Relaxed structures: TaNbW2S8

One point defect at a time was put into a sheet of TaNbW2S8: W vacancy; Ta-on-W antisite. The perfect cell has 36 atoms. Its lattice was held, and the atoms relaxed.

A neutral W vacancy in a sheet of TaNbW2S8, 36-atom cell, relaxed in PBE:
35
Lattice="5.6821 -9.8242 0 5.6821 9.8242 0 0 0 16.1398" pbc="T T F"
S 6.456 4.9 6.353
S 6.63 -4.905 6.523
S 9.413 -3.247 6.538
S 1.021 -1.691 6.527
S 6.652 -1.603 6.475
S 3.79 0.048 6.516
S 9.479 -0.046 6.525
S 0.965 1.597 6.474
S 6.706 1.7 6.53
S 3.728 3.244 6.542
S 3.793 -3.206 6.567
S 9.474 3.202 6.55
Nb 5.7 -6.602 8.07
Ta 5.708 -3.216 8.07
W 2.882 -1.579 8.07
W 8.477 -1.636 8.07
Ta 0.062 -0.023 8.07
Nb 5.735 0.026 8.07
W 2.79 1.626 8.07
W 8.569 1.598 8.07
Ta 5.689 3.414 8.07
W 2.847 4.918 8.07
Nb 5.694 6.403 8.07
S 6.63 -4.905 9.617
S 3.793 -3.206 9.573
S 9.413 -3.247 9.602
S 1.021 -1.691 9.613
S 3.79 0.048 9.624
S 9.479 -0.046 9.615
S 6.706 1.7 9.61
S 3.728 3.244 9.598
S 9.474 3.202 9.59
S 6.652 -1.603 9.665
S 0.965 1.597 9.666
S 6.456 4.9 9.787

A neutral Ta-on-W antisite in a sheet of TaNbW2S8, 36-atom cell, relaxed in PBE:
36
Lattice="5.6821 -9.8242 0 5.6821 9.8242 0 0 0 16.1398" pbc="T T F"
S 6.644 -4.908 6.507
S 9.418 -3.273 6.512
S 3.783 -3.234 6.534
S 0.98 -1.642 6.506
S 6.667 -1.627 6.488
S 3.771 0.021 6.513
S 9.455 -0.02 6.529
S 0.985 1.617 6.489
S 6.661 1.648 6.506
S 9.463 3.236 6.521
S 3.74 3.273 6.528
S 6.61 4.909 6.49
Nb 5.727 -6.591 8.07
W 8.498 -4.901 8.07
Ta 5.738 -3.231 8.07
W 2.843 -1.575 8.07
W 8.507 -1.645 8.07
Ta 0.04 -0.009 8.07
Nb 5.711 0.009 8.07
W 2.823 1.622 8.07
W 8.519 1.599 8.07
Ta 5.663 3.272 8.07
Ta 8.486 4.901 8.07
Nb 5.646 6.552 8.07
S 6.644 -4.908 9.633
S 9.418 -3.273 9.628
S 3.783 -3.234 9.605
S 0.98 -1.642 9.634
S 3.771 0.021 9.626
S 9.455 -0.02 9.611
S 6.661 1.648 9.634
S 9.463 3.236 9.619
S 3.74 3.273 9.612
S 6.61 4.909 9.65
S 6.667 -1.627 9.652
S 0.985 1.617 9.651
